Relaxed structures from a DFT study of interstitial Pd in Si3N4 (P63/m)

They can include metastable forms and reference structures, such as a clean host or a free molecule. Learned potentials proposed many of the starting structures, and made any amorphous part.

A periodic cell (N48PdSi36, charge +2, atomic moments summing to 1.8 μB), relaxed in r2SCAN:
85
Lattice="3.8028 -6.5866 5.8122 -7.6055 0 5.8122 -3.8028 -6.5866 -5.8122" pbc="T T T"
N -2.767 -8.781 -2.184
N -6.219 -6.391 -2.184
N -2.421 -4.592 -2.183
N -1.019 -10.984 -0.719
Si -3.585 -9.262 -0.73
N -5.173 -8.568 -0.729
N -9.002 -6.801 -0.717
N -1.407 -6.785 -0.727
Si -6.226 -5.441 -0.731
Si -1.596 -5.062 -0.729
N -4.83 -4.413 -0.729
N -1.388 -1.981 -0.719
Si -0.206 -10.494 0.738
N -7.608 -8.791 0.735
N -2.776 -8.764 0.721
N 0.007 -8.781 0.734
Si -6.009 -8.115 0.722
Si -8.984 -7.75 0.739
Si -1.38 -7.737 0.723
N -6.198 -6.392 0.719
N -2.433 -4.61 0.722
Si -4.021 -3.915 0.723
N -3.809 -2.192 0.734
Si -2.218 -1.521 0.737
Si -5.358 -11.61 2.149
Si 1.324 -5.425 2.147
Si -7.374 -2.732 2.148
Si -2.405 -12.025 2.184
N -3.782 -10.974 2.178
N -1.013 -11.005 2.179
Si -3.583 -9.251 2.17
N -5.184 -8.586 2.175
N -9.023 -6.796 2.181
N -1.387 -6.786 2.176
Si -6.217 -5.448 2.168
Si -9.209 -5.081 2.184
Si -1.607 -5.066 2.17
N -7.61 -4.415 2.178
N -4.838 -4.396 2.177
N -0.015 -4.379 2.178
Si 0.206 -2.661 2.183
N -1.373 -1.966 2.179
N -6.279 -11.28 3.623
Si -0.22 -10.513 3.635
N -7.601 -8.762 3.627
N -2.789 -8.759 3.626
N -0.021 -8.79 3.626
Si -6.002 -8.097 3.621
Si -8.994 -7.729 3.637
Si -1.398 -7.739 3.621
N -6.188 -6.381 3.624
N 1.497 -6.388 3.621
N -2.43 -4.625 3.626
Si -4.009 -3.929 3.622
N -3.788 -2.211 3.626
N -6.628 -2.099 3.622
Si -2.195 -1.524 3.635
Si -7.837 -10.445 3.657
Si 1.555 -8.154 3.656
Si -5.127 -1.166 3.658
Si -5.383 -11.668 5.108
N -3.809 -10.983 5.07
Si -3.596 -9.27 5.067
N -5.182 -8.568 5.077
N -1.402 -6.794 5.078
Si -6.227 -5.427 5.066
Si 1.387 -5.418 5.107
Si -1.585 -5.07 5.067
N -7.603 -4.386 5.07
N -4.826 -4.405 5.077
N 0.006 -4.399 5.071
Si -7.412 -2.68 5.108
N -6.226 -11.195 6.54
N -2.784 -8.78 6.523
Si -6.024 -8.096 6.508
Si -1.388 -7.759 6.51
N -6.209 -6.376 6.522
N 1.402 -6.383 6.539
N -2.415 -4.61 6.524
Si -3.997 -3.911 6.509
N -6.583 -2.185 6.54
N -5.13 -8.484 7.994
N -1.497 -6.79 7.996
N -4.781 -4.492 7.995
Pd -3.803 -6.589 8.716

A periodic cell (N48PdSi36, charge +4), relaxed in r2SCAN:
85
Lattice="3.8028 -6.5866 5.8122 -7.6055 0 5.8122 -3.8028 -6.5866 -5.8122" pbc="T T T"
N -2.757 -8.793 -2.183
N -6.237 -6.395 -2.184
N -2.412 -4.573 -2.183
N -1.014 -10.985 -0.706
Si -3.583 -9.257 -0.73
N -5.175 -8.575 -0.729
N -8.992 -6.809 -0.704
N -1.402 -6.779 -0.729
Si -6.228 -5.446 -0.726
Si -1.594 -5.058 -0.73
N -4.834 -4.416 -0.728
N -1.399 -1.975 -0.708
Si -0.199 -10.494 0.748
N -7.61 -8.809 0.745
N -2.771 -8.761 0.72
N 0.014 -8.779 0.739
Si -6.01 -8.119 0.723
Si -1.378 -7.731 0.718
N -6.203 -6.398 0.72
N -2.431 -4.603 0.721
Si -4.023 -3.92 0.723
N -3.817 -2.188 0.736
Si -2.223 -1.517 0.747
Si -8.981 -7.756 0.752
Si -5.351 -11.599 2.132
Si 1.304 -5.435 2.134
Si -7.369 -2.736 2.127
Si -2.402 -12.025 2.188
N -3.78 -10.975 2.176
N -1.012 -11.006 2.186
Si -3.583 -9.249 2.162
N -5.192 -8.605 2.176
N -9.021 -6.796 2.186
N -1.369 -6.783 2.177
Si -6.219 -5.452 2.164
Si -9.208 -5.083 2.186
Si -1.605 -5.062 2.163
N -7.61 -4.407 2.174
N -4.849 -4.383 2.177
N -0.01 -4.375 2.181
Si 0.208 -2.656 2.187
N -1.376 -1.968 2.184
N -6.306 -11.347 3.616
Si -0.219 -10.516 3.641
N -7.601 -8.77 3.631
N -2.791 -8.759 3.618
N -0.022 -8.79 3.628
Si -6.003 -8.093 3.618
Si -8.992 -7.726 3.64
Si -1.4 -7.74 3.618
N -6.19 -6.381 3.618
N 1.54 -6.386 3.621
N -2.426 -4.623 3.62
Si -4.009 -3.934 3.618
N -3.793 -2.215 3.624
N -6.676 -2.009 3.609
Si -2.198 -1.53 3.64
Si -7.843 -10.441 3.678
Si 1.547 -8.164 3.673
Si -5.107 -1.154 3.671
Si -5.381 -11.686 5.128
N -3.817 -10.984 5.066
Si -3.603 -9.269 5.058
N -5.186 -8.574 5.071
N -1.392 -6.793 5.069
Si -6.23 -5.422 5.053
Si 1.399 -5.413 5.125
Si -1.58 -5.073 5.057
N -7.6 -4.368 5.06
N -4.829 -4.402 5.072
N 0.014 -4.402 5.069
Si -7.428 -2.664 5.124
N -6.222 -11.19 6.545
N -2.789 -8.779 6.511
Si -6.027 -8.078 6.489
Si -1.4 -7.765 6.491
N -6.219 -6.368 6.51
N 1.392 -6.384 6.547
N -2.405 -4.616 6.513
Si -3.981 -3.927 6.492
N -6.579 -2.189 6.544
N -5.103 -8.415 8.001
N -1.54 -6.791 7.995
N -4.731 -4.582 8.008
Pd -3.803 -6.589 8.718

A periodic cell (N48PdSi36), relaxed in r2SCAN:
85
Lattice="3.8028 -6.5866 5.8122 -7.6055 0 5.8122 -3.8028 -6.5866 -5.8122" pbc="T T T"
N -2.788 -8.76 -2.182
N -6.19 -6.382 -2.184
N -2.428 -4.623 -2.182
N -1.033 -10.987 -0.731
Si -3.594 -9.259 -0.73
N -5.177 -8.556 -0.732
N -8.997 -6.787 -0.729
N -1.415 -6.794 -0.728
Si -6.219 -5.435 -0.731
Si -1.593 -5.071 -0.729
N -4.818 -4.416 -0.732
N -1.379 -1.992 -0.731
Si -0.213 -10.502 0.721
N -7.604 -8.776 0.717
N -2.787 -8.761 0.723
N -0.008 -8.787 0.717
Si -6.011 -8.106 0.72
Si -8.987 -7.74 0.722
Si -1.386 -7.744 0.723
N -6.19 -6.383 0.721
N -2.429 -4.622 0.723
Si -4.012 -3.919 0.721
N -3.797 -2.204 0.717
Si -2.208 -1.525 0.721
Si -2.417 -12.023 2.174
Si -5.385 -11.644 2.171
N -3.791 -10.975 2.172
N -1.016 -11.002 2.174
Si -3.591 -9.259 2.176
N -5.176 -8.556 2.173
N -9.017 -6.795 2.176
N -1.415 -6.794 2.175
Si -6.219 -5.438 2.174
Si 1.367 -5.429 2.17
Si -9.199 -5.071 2.176
Si -1.598 -5.07 2.177
N -7.604 -4.406 2.173
N -4.819 -4.417 2.174
N -0.012 -4.387 2.172
Si -7.391 -2.691 2.17
Si 0.212 -2.674 2.176
N -1.374 -1.972 2.174
N -6.201 -11.147 3.634
Si -7.822 -10.486 3.632
Si -0.21 -10.505 3.628
N -7.606 -8.771 3.631
N -2.787 -8.763 3.63
N -0.011 -8.789 3.631
Si -6.011 -8.108 3.626
Si 1.582 -8.12 3.631
Si -8.992 -7.739 3.631
Si -1.385 -7.742 3.627
N -6.193 -6.384 3.628
N 1.346 -6.386 3.632
N -2.43 -4.619 3.63
Si -4.015 -3.916 3.628
N -6.552 -2.232 3.632
N -3.793 -2.202 3.63
Si -2.206 -1.52 3.627
Si -5.17 -1.158 3.633
Si -5.384 -11.647 5.088
N -3.793 -10.977 5.086
Si -3.59 -9.261 5.084
N -5.175 -8.556 5.082
N -1.415 -6.793 5.082
Si -6.224 -5.44 5.082
Si 1.37 -5.428 5.087
Si -1.596 -5.067 5.083
N -7.605 -4.401 5.087
N -4.821 -4.419 5.082
N -0.007 -4.388 5.086
Si -7.393 -2.688 5.087
N -6.234 -11.209 6.533
N -2.771 -8.773 6.535
Si -6.023 -8.117 6.528
Si -1.37 -7.748 6.528
N -6.21 -6.39 6.535
N 1.416 -6.385 6.531
N -2.427 -4.602 6.535
Si -4.016 -3.902 6.528
N -6.589 -2.171 6.533
N -5.208 -8.618 7.981
N -1.343 -6.79 7.981
N -4.858 -4.357 7.981
Pd -3.801 -6.585 8.776

A periodic cell (N48PdSi36, charge -2), relaxed in r2SCAN:
85
Lattice="3.8028 -6.5866 5.8122 -7.6055 0 5.8122 -3.8028 -6.5866 -5.8122" pbc="T T T"
N -2.819 -8.74 -2.195
N -6.159 -6.368 -2.195
N -2.432 -4.655 -2.194
N -5.204 -8.564 -0.754
N -1.395 -6.819 -0.75
N -1.134 -10.869 -0.683
Si -3.609 -9.252 -0.744
N -8.825 -6.756 -0.682
Si -6.209 -5.43 -0.739
Si -1.596 -5.097 -0.743
N -4.811 -4.399 -0.749
N -1.421 -2.1 -0.706
Si -0.223 -10.48 0.715
N -7.591 -8.791 0.714
N 0 -8.769 0.726
N -2.805 -8.722 0.707
Si -6.005 -8.111 0.71
Si -8.958 -7.743 0.715
Si -1.384 -7.738 0.712
N -6.148 -6.388 0.71
N -2.453 -4.656 0.706
Si -4.022 -3.922 0.711
N -3.811 -2.21 0.706
Si -2.223 -1.54 0.714
N -3.749 -10.958 2.132
N -7.614 -4.444 2.148
N -0.043 -4.366 2.149
Si -2.395 -12.021 2.16
Si -5.351 -11.624 2.163
N -1.002 -10.983 2.178
Si -3.579 -9.243 2.167
N -5.162 -8.546 2.158
N -9.003 -6.825 2.181
N -1.423 -6.786 2.164
Si -6.217 -5.465 2.172
Si 1.339 -5.408 2.155
Si -9.211 -5.101 2.161
Si -1.621 -5.062 2.171
N -4.827 -4.425 2.162
Si -7.392 -2.727 2.161
Si 0.195 -2.654 2.162
N -1.406 -1.975 2.174
N -6.018 -10.948 3.619
Si -7.796 -10.736 3.624
Si -0.185 -10.473 3.621
N -7.615 -8.881 3.623
N -2.76 -8.753 3.621
N 0.046 -8.762 3.62
Si -6.042 -8.189 3.621
Si 1.689 -8.052 3.623
Si -8.959 -7.808 3.622
Si -1.339 -7.735 3.619
N -6.205 -6.426 3.62
N 1.211 -6.346 3.619
N -2.461 -4.595 3.62
Si -4.058 -3.858 3.619
N -6.523 -2.384 3.621
N -3.873 -2.149 3.617
Si -2.27 -1.515 3.619
Si -5.343 -1.04 3.624
Si -5.359 -11.636 5.076
N -3.759 -10.955 5.106
Si -3.572 -9.242 5.08
N -5.155 -8.534 5.084
N -1.428 -6.785 5.071
Si -6.219 -5.467 5.071
Si 1.355 -5.409 5.084
Si -1.625 -5.058 5.076
N -7.608 -4.436 5.094
N -4.825 -4.432 5.072
N -0.039 -4.377 5.088
Si -7.399 -2.715 5.081
N -6.247 -11.217 6.517
N -2.77 -8.753 6.545
Si -6.009 -8.12 6.53
Si -1.361 -7.729 6.529
N -6.203 -6.396 6.539
N 1.437 -6.393 6.514
N -2.444 -4.611 6.541
Si -4.036 -3.908 6.53
N -6.596 -2.147 6.514
N -1.243 -6.749 7.929
N -4.932 -4.307 7.932
N -5.206 -8.67 7.953
Pd -3.793 -6.605 9.454

A periodic cell (N48PdSi36, charge -1, atomic moments summing to 0.6 μB), relaxed in r2SCAN:
85
Lattice="3.8028 -6.5866 5.8122 -7.6055 0 5.8122 -3.8028 -6.5866 -5.8122" pbc="T T T"
N -2.805 -8.751 -2.193
N -6.174 -6.372 -2.194
N -2.43 -4.643 -2.193
N -1.09 -10.913 -0.705
Si -3.602 -9.254 -0.739
N -5.192 -8.561 -0.746
N -8.902 -6.775 -0.705
N -1.402 -6.805 -0.745
Si -6.211 -5.431 -0.739
Si -1.595 -5.082 -0.739
N -4.815 -4.402 -0.746
N -1.415 -2.079 -0.706
Si -0.219 -10.485 0.719
N -7.595 -8.786 0.714
N -0.004 -8.774 0.714
N -2.797 -8.738 0.712
Si -6.007 -8.109 0.711
Si -8.969 -7.744 0.72
Si -1.384 -7.737 0.712
N -6.166 -6.385 0.712
N -2.444 -4.643 0.712
Si -4.017 -3.92 0.712
N -3.81 -2.206 0.714
Si -2.221 -1.537 0.719
Si -2.403 -12.02 2.163
Si -5.364 -11.637 2.159
N -3.771 -10.965 2.153
N -1.009 -10.985 2.177
Si -3.582 -9.249 2.169
N -5.172 -8.557 2.164
N -9.008 -6.81 2.178
N -1.416 -6.789 2.165
Si -6.217 -5.449 2.168
Si 1.35 -5.417 2.159
Si -9.206 -5.086 2.163
Si -1.609 -5.066 2.169
N -7.609 -4.427 2.152
N -4.822 -4.42 2.164
N -0.027 -4.373 2.152
Si -7.394 -2.712 2.159
Si 0.2 -2.66 2.163
N -1.393 -1.972 2.176
N -6.13 -11.089 3.622
Si -7.825 -10.59 3.62
Si -0.19 -10.478 3.623
N -7.61 -8.827 3.619
N -2.764 -8.756 3.62
N 0.039 -8.767 3.619
Si -6.027 -8.142 3.619
Si 1.674 -8.072 3.62
Si -8.978 -7.773 3.623
Si -1.345 -7.738 3.619
N -6.199 -6.405 3.618
N 1.257 -6.355 3.621
N -2.445 -4.604 3.62
Si -4.036 -3.885 3.619
N -6.536 -2.325 3.622
N -3.838 -2.172 3.62
Si -2.241 -1.515 3.622
Si -5.258 -1.104 3.62
Si -5.366 -11.645 5.084
N -3.776 -10.963 5.088
Si -3.577 -9.248 5.073
N -5.168 -8.553 5.072
N -1.42 -6.789 5.073
Si -6.218 -5.454 5.072
Si 1.359 -5.416 5.083
Si -1.612 -5.064 5.074
N -7.604 -4.425 5.088
N -4.821 -4.425 5.073
N -0.027 -4.378 5.088
Si -7.4 -2.705 5.083
N -6.244 -11.215 6.519
N -2.778 -8.757 6.535
Si -6.015 -8.12 6.523
Si -1.37 -7.738 6.525
N -6.194 -6.391 6.534
N 1.426 -6.39 6.519
N -2.436 -4.615 6.536
Si -4.023 -3.907 6.524
N -6.589 -2.16 6.519
N -5.205 -8.655 7.947
N -1.312 -6.769 7.949
N -4.891 -4.342 7.948
Pd -3.803 -6.589 9.442

A periodic cell (N48PdSi36, charge +1, atomic moments summing to 0.9 μB), relaxed in r2SCAN:
85
Lattice="3.8028 -6.5866 5.8122 -7.6055 0 5.8122 -3.8028 -6.5866 -5.8122" pbc="T T T"
N -2.78 -8.769 -2.182
N -6.212 -6.387 -2.189
N -2.427 -4.611 -2.181
N -1.02 -10.982 -0.731
Si -3.588 -9.264 -0.73
N -5.173 -8.564 -0.731
N -9.005 -6.79 -0.726
N -1.415 -6.791 -0.724
Si -6.223 -5.438 -0.733
Si -1.597 -5.069 -0.728
N -4.825 -4.413 -0.73
N -1.381 -1.992 -0.726
Si -0.209 -10.498 0.727
N -7.605 -8.775 0.722
N -2.781 -8.765 0.722
N -0.002 -8.784 0.727
Si -6.008 -8.108 0.72
Si -8.989 -7.743 0.727
Si -1.383 -7.74 0.726
N -6.191 -6.387 0.717
N -2.432 -4.614 0.724
Si -4.018 -3.913 0.723
N -3.809 -2.191 0.732
Si -2.213 -1.526 0.727
Si 1.359 -5.413 2.148
Si -2.41 -12.022 2.175
Si -5.375 -11.608 2.166
N -3.786 -10.974 2.174
N -1.014 -11.003 2.175
Si -3.587 -9.253 2.173
N -5.178 -8.567 2.174
N -9.025 -6.796 2.176
N -1.394 -6.79 2.181
Si -6.213 -5.449 2.171
Si -9.208 -5.079 2.179
Si -1.602 -5.068 2.174
N -7.607 -4.427 2.174
N -4.826 -4.408 2.175
N -0.012 -4.386 2.18
Si -7.386 -2.732 2.165
Si 0.209 -2.668 2.179
N -1.374 -1.969 2.176
N -6.234 -11.184 3.632
Si -0.216 -10.511 3.631
Si -7.825 -10.445 3.64
N -7.604 -8.75 3.63
N -2.788 -8.761 3.629
N -0.016 -8.79 3.631
Si 1.572 -8.156 3.638
Si -6.003 -8.098 3.625
Si -8.998 -7.729 3.634
Si -1.393 -7.742 3.629
N -6.186 -6.381 3.628
N 1.493 -6.39 3.614
N -2.429 -4.622 3.629
Si -4.012 -3.923 3.626
N -6.581 -2.205 3.629
N -3.791 -2.205 3.625
Si -2.2 -1.523 3.631
Si -5.161 -1.178 3.657
Si -5.386 -11.65 5.095
N -3.8 -10.98 5.077
Si -3.594 -9.266 5.078
N -5.176 -8.56 5.08
N -1.404 -6.791 5.084
Si -6.222 -5.435 5.078
Si 1.391 -5.424 5.093
Si -1.59 -5.065 5.078
N -7.606 -4.402 5.083
N -4.821 -4.413 5.081
N 0.006 -4.4 5.072
Si -7.398 -2.694 5.097
N -6.232 -11.204 6.537
N -2.783 -8.782 6.536
Si -6.022 -8.113 6.522
Si -1.391 -7.753 6.524
N -6.205 -6.387 6.531
N 1.404 -6.387 6.533
N -2.422 -4.599 6.531
Si -4.011 -3.897 6.52
N -6.588 -2.178 6.536
N -5.174 -8.58 7.985
N -1.494 -6.787 8.003
N -4.827 -4.385 7.988
Pd -3.803 -6.589 8.717

A periodic cell (N48PdSi36, charge +3, atomic moments summing to 0.9 μB), relaxed in r2SCAN:
85
Lattice="3.8028 -6.5866 5.8122 -7.6055 0 5.8122 -3.8028 -6.5866 -5.8122" pbc="T T T"
N -2.762 -8.785 -2.183
N -6.229 -6.392 -2.187
N -2.417 -4.58 -2.181
N -1.015 -10.969 -0.712
Si -3.582 -9.261 -0.732
N -5.172 -8.574 -0.731
N -9.009 -6.805 -0.711
N -1.41 -6.785 -0.724
Si -6.229 -5.442 -0.731
Si -1.597 -5.063 -0.727
N -4.834 -4.41 -0.729
N -1.388 -1.986 -0.711
Si -0.2 -10.487 0.742
N -7.607 -8.786 0.73
N -2.772 -8.767 0.721
N 0.016 -8.775 0.743
Si -6.009 -8.114 0.719
Si -8.987 -7.751 0.747
Si -1.377 -7.736 0.723
N -6.195 -6.393 0.717
N -2.433 -4.604 0.723
Si -4.024 -3.917 0.725
N -3.818 -2.184 0.74
Si -2.219 -1.521 0.741
Si -5.367 -11.594 2.141
Si 1.331 -5.412 2.127
Si -7.36 -2.747 2.148
Si -2.402 -12.023 2.184
N -3.787 -10.98 2.173
N -1.014 -10.999 2.182
Si -3.584 -9.252 2.165
N -5.189 -8.598 2.174
N -9.028 -6.795 2.185
N -1.377 -6.785 2.18
Si -6.217 -5.452 2.165
Si -9.21 -5.083 2.186
Si -1.605 -5.063 2.169
N -7.611 -4.42 2.173
N -4.844 -4.392 2.175
N -0.012 -4.381 2.186
Si 0.208 -2.661 2.187
N -1.375 -1.968 2.181
N -6.306 -11.31 3.617
Si -0.219 -10.512 3.639
N -7.6 -8.757 3.631
N -2.789 -8.765 3.622
N -0.016 -8.784 3.631
Si -6.001 -8.094 3.619
Si -8.994 -7.725 3.639
Si -1.401 -7.741 3.621
N -6.183 -6.382 3.62
N 1.591 -6.383 3.608
N -2.429 -4.623 3.624
Si -4.011 -3.93 3.618
N -3.791 -2.209 3.619
N -6.627 -2.116 3.631
Si -2.198 -1.528 3.636
Si -7.851 -10.43 3.657
Si 1.564 -8.17 3.664
Si -5.134 -1.179 3.678
Si -5.391 -11.677 5.115
N -3.819 -10.988 5.062
Si -3.603 -9.276 5.062
N -5.183 -8.572 5.073
N -1.401 -6.794 5.077
Si -6.224 -5.426 5.058
Si 1.409 -5.409 5.117
Si -1.584 -5.07 5.064
N -7.604 -4.391 5.074
N -4.827 -4.4 5.071
N 0.015 -4.407 5.065
Si -7.412 -2.689 5.12
N -6.225 -11.192 6.544
N -2.788 -8.794 6.517
Si -6.018 -8.086 6.502
Si -1.409 -7.768 6.5
N -6.201 -6.372 6.516
N 1.4 -6.383 6.54
N -2.415 -4.605 6.516
Si -3.996 -3.902 6.497
N -6.581 -2.19 6.546
N -5.102 -8.454 8
N -1.591 -6.794 8.01
N -4.781 -4.474 7.986
Pd -3.803 -6.589 8.716

A periodic cell (N48PdSi36, charge +1, atomic moments summing to 0.9 μB), relaxed in r2SCAN:
85
Lattice="3.8028 -6.5866 5.8122 -7.6055 0 5.8122 -3.8028 -6.5866 -5.8122" pbc="T T T"
N -2.749 -8.761 -2.177
N -6.167 -6.381 -2.187
N -2.38 -4.607 -2.181
N -0.991 -10.989 -0.724
Si -3.562 -9.258 -0.731
N -5.149 -8.563 -0.733
N -9 -6.789 -0.735
N -1.364 -6.791 -0.726
Si -6.181 -5.433 -0.735
Si -1.556 -5.07 -0.726
N -4.781 -4.411 -0.738
N -1.319 -1.959 -0.734
Si -0.176 -10.501 0.727
N -2.748 -8.764 0.72
N 0.035 -8.78 0.727
N -7.564 -8.749 0.716
Si -5.968 -8.092 0.718
Si -8.961 -7.729 0.724
Si -1.353 -7.74 0.722
N -6.146 -6.376 0.719
N -2.394 -4.622 0.723
Si -3.975 -3.92 0.718
N -3.74 -2.206 0.717
Si -2.157 -1.517 0.722
Si -2.374 -12.02 2.176
Si -5.347 -11.63 2.197
N -3.762 -10.978 2.171
N -0.98 -10.995 2.178
Si -3.553 -9.258 2.171
N -5.145 -8.57 2.17
N -8.988 -6.796 2.179
N -1.363 -6.792 2.174
Si -6.174 -5.443 2.174
Si 1.39 -5.397 2.201
Si -9.168 -5.08 2.18
Si -1.571 -5.069 2.176
N -7.571 -4.422 2.182
N -4.787 -4.405 2.173
N 0.013 -4.382 2.181
Si -7.315 -2.734 2.176
Si 0.249 -2.666 2.18
N -1.332 -1.963 2.175
N -6.205 -11.189 3.632
Si -7.791 -10.471 3.643
Si -0.165 -10.501 3.628
N -7.564 -8.765 3.639
N -2.737 -8.77 3.622
N 0.058 -8.783 3.613
Si -5.969 -8.108 3.626
Si 1.639 -8.089 3.64
Si -1.332 -7.751 3.617
Si -8.954 -7.738 3.634
N -6.134 -6.382 3.633
N 1.438 -6.367 3.634
N -2.406 -4.626 3.634
Si -3.981 -3.901 3.622
N -6.534 -2.21 3.63
N -3.763 -2.186 3.615
Si -2.171 -1.515 3.624
Si -5.152 -1.168 3.642
Si -5.364 -11.65 5.085
N -3.769 -10.993 5.072
Si -3.543 -9.287 5.068
N -5.13 -8.572 5.078
N -1.362 -6.805 5.076
Si -6.18 -5.417 5.067
Si 1.407 -5.423 5.095
Si -1.564 -5.083 5.073
N -7.569 -4.399 5.094
N -4.801 -4.373 5.077
N 0.017 -4.389 5.098
Si -7.351 -2.684 5.088
N -6.189 -11.188 6.541
N -2.692 -8.844 6.521
Si -5.985 -8.131 6.515
Si -1.312 -7.774 6.511
N -6.083 -6.371 6.546
N 1.437 -6.381 6.538
N -2.459 -4.68 6.549
Si -4.019 -3.852 6.532
N -6.546 -2.179 6.537
Pd -3.765 -6.589 7.245
N -5.075 -8.497 7.977
N -1.442 -6.801 7.976
N -4.838 -4.322 8.001

A periodic cell (N48PdSi36), relaxed in r2SCAN:
85
Lattice="3.8028 -6.5866 5.8122 -7.6055 0 5.8122 -3.8028 -6.5866 -5.8122" pbc="T T T"
N -2.789 -8.774 -2.18
Pd -3.81 -6.577 -2.176
N -6.216 -6.372 -2.182
N -2.422 -4.603 -2.179
N -1.028 -10.989 -0.73
Si -3.604 -9.269 -0.714
N -5.213 -8.616 -0.712
N -9.018 -6.789 -0.73
N -1.35 -6.781 -0.711
Si -6.24 -5.419 -0.715
Si -1.586 -5.061 -0.713
N -4.87 -4.351 -0.709
N -1.385 -1.971 -0.732
Si -0.221 -10.484 0.72
N -7.615 -8.786 0.726
N 0.001 -8.776 0.725
N -2.793 -8.745 0.725
Si -6.027 -8.113 0.731
Si -8.984 -7.74 0.721
Si -1.376 -7.738 0.732
N -6.19 -6.383 0.724
N -2.446 -4.62 0.726
Si -4.027 -3.896 0.732
N -3.815 -2.185 0.727
Si -2.224 -1.523 0.719
Si -2.437 -12.002 2.166
Si -5.408 -11.651 2.18
N -3.821 -10.969 2.177
N -1.066 -10.938 2.161
Si -3.6 -9.252 2.18
N -5.19 -8.557 2.183
N -8.956 -6.782 2.164
N -1.413 -6.792 2.184
Si -6.225 -5.43 2.18
Si 1.378 -5.433 2.179
Si -9.191 -5.062 2.167
Si -1.604 -5.068 2.182
N -7.603 -4.382 2.177
N -4.828 -4.402 2.183
N -0.007 -4.399 2.177
Si -7.4 -2.666 2.18
Si 0.198 -2.684 2.167
N -1.409 -2.027 2.162
N -6.243 -11.2 3.632
Si -7.826 -10.491 3.63
Si -0.238 -10.499 3.632
N -7.612 -8.779 3.631
N -2.798 -8.752 3.634
N -0.008 -8.78 3.631
Si -6.021 -8.101 3.635
Si 1.582 -8.107 3.629
Si -8.986 -7.721 3.633
Si -1.389 -7.74 3.636
N -6.194 -6.375 3.633
N 1.407 -6.382 3.631
N -2.437 -4.62 3.635
Si -4.019 -3.908 3.635
N -6.594 -2.167 3.633
N -3.811 -2.192 3.632
Si -2.207 -1.532 3.631
Si -5.188 -1.151 3.631
Si -5.411 -11.653 5.085
N -3.822 -10.973 5.09
Si -3.6 -9.256 5.088
N -5.187 -8.558 5.086
N -1.414 -6.79 5.087
Si -6.228 -5.428 5.086
Si 1.38 -5.434 5.083
Si -1.6 -5.067 5.087
N -7.604 -4.379 5.09
N -4.829 -4.404 5.086
N -0.003 -4.398 5.09
Si -7.401 -2.663 5.085
N -6.247 -11.206 6.54
N -2.798 -8.747 6.541
Si -6.016 -8.101 6.538
Si -1.392 -7.734 6.539
N -6.189 -6.377 6.539
N 1.414 -6.381 6.539
N -2.441 -4.623 6.54
Si -4.022 -3.914 6.539
N -6.596 -2.161 6.54
N -5.186 -8.559 7.991
N -1.414 -6.787 7.993
N -4.832 -4.404 7.992

A periodic cell (N48PdSi36, charge -2), relaxed in r2SCAN:
85
Lattice="3.8028 -6.5866 5.8122 -7.6055 0 5.8122 -3.8028 -6.5866 -5.8122" pbc="T T T"
N -2.801 -8.741 -2.168
N -6.237 -6.373 -2.189
N -2.464 -4.606 -2.183
N -1.026 -10.984 -0.735
Si -3.598 -9.231 -0.718
N -5.171 -8.507 -0.714
N -9.012 -6.764 -0.724
N -1.443 -6.745 -0.723
Si -6.275 -5.411 -0.738
Si -1.576 -4.994 -0.744
N -4.851 -4.423 -0.707
N -1.398 -1.942 -0.727
Si -0.235 -10.473 0.727
N -7.632 -8.788 0.72
N -0.009 -8.758 0.724
N -2.784 -8.725 0.736
Si -6.06 -8.071 0.706
Si -9 -7.723 0.724
Si -1.373 -7.696 0.723
N -6.377 -6.379 0.682
N -2.319 -4.405 0.669
N -3.833 -2.208 0.717
Si -2.255 -1.543 0.72
Si -4.085 -4.006 0.857
Si -2.438 -12.014 2.175
Si -5.406 -11.653 2.181
N -3.818 -10.955 2.182
N -1.042 -10.975 2.186
Si -3.604 -9.242 2.177
N -5.195 -8.502 2.174
N -9.088 -6.789 2.178
N -1.391 -6.739 2.176
Pd -3.934 -6.15 2.176
Si -6.204 -5.406 2.175
Si 1.366 -5.416 2.174
Si -9.251 -5.059 2.173
Si -1.637 -4.975 2.178
N -7.692 -4.434 2.161
N 0.009 -4.362 2.184
N -5.411 -3.793 2.177
Si -7.181 -2.783 2.171
Si 0.196 -2.648 2.182
N -1.377 -1.927 2.179
Si -4.067 -4.012 3.495
N -6.247 -11.19 3.626
Si -7.835 -10.493 3.615
N -7.651 -8.778 3.619
N -0.005 -8.764 3.619
N -2.794 -8.71 3.614
Si -6.075 -8.077 3.636
Si 1.623 -8.113 3.598
Si -9.013 -7.708 3.635
Si -1.365 -7.702 3.63
N 1.41 -6.372 3.623
N -3.819 -2.213 3.64
Si -2.245 -1.532 3.633
Si -5.181 -1.152 3.639
Si -0.238 -10.485 3.668
N -6.374 -6.386 3.665
N -2.301 -4.403 3.692
N -6.654 -2.036 3.682
Si -5.411 -11.631 5.086
N -3.833 -10.922 5.059
Si -3.625 -9.2 5.067
N -5.224 -8.542 5.059
N -1.386 -6.742 5.071
Si -6.246 -5.419 5.082
Si 1.386 -5.434 5.084
Si -1.558 -5.009 5.093
N -4.809 -4.455 5.058
N 0.038 -4.361 5.129
N -7.585 -4.341 5.062
Si -7.416 -2.618 5.086
N -6.278 -11.203 6.524
N -2.857 -8.62 6.466
Si -1.384 -7.729 6.519
N -6.219 -6.373 6.543
N 1.396 -6.378 6.535
N -2.418 -4.592 6.545
Si -4.02 -3.921 6.497
N -6.602 -2.151 6.544
Si -5.99 -8.104 6.562
N -5.137 -8.586 7.98
N -1.395 -6.779 7.987
N -4.821 -4.413 7.97
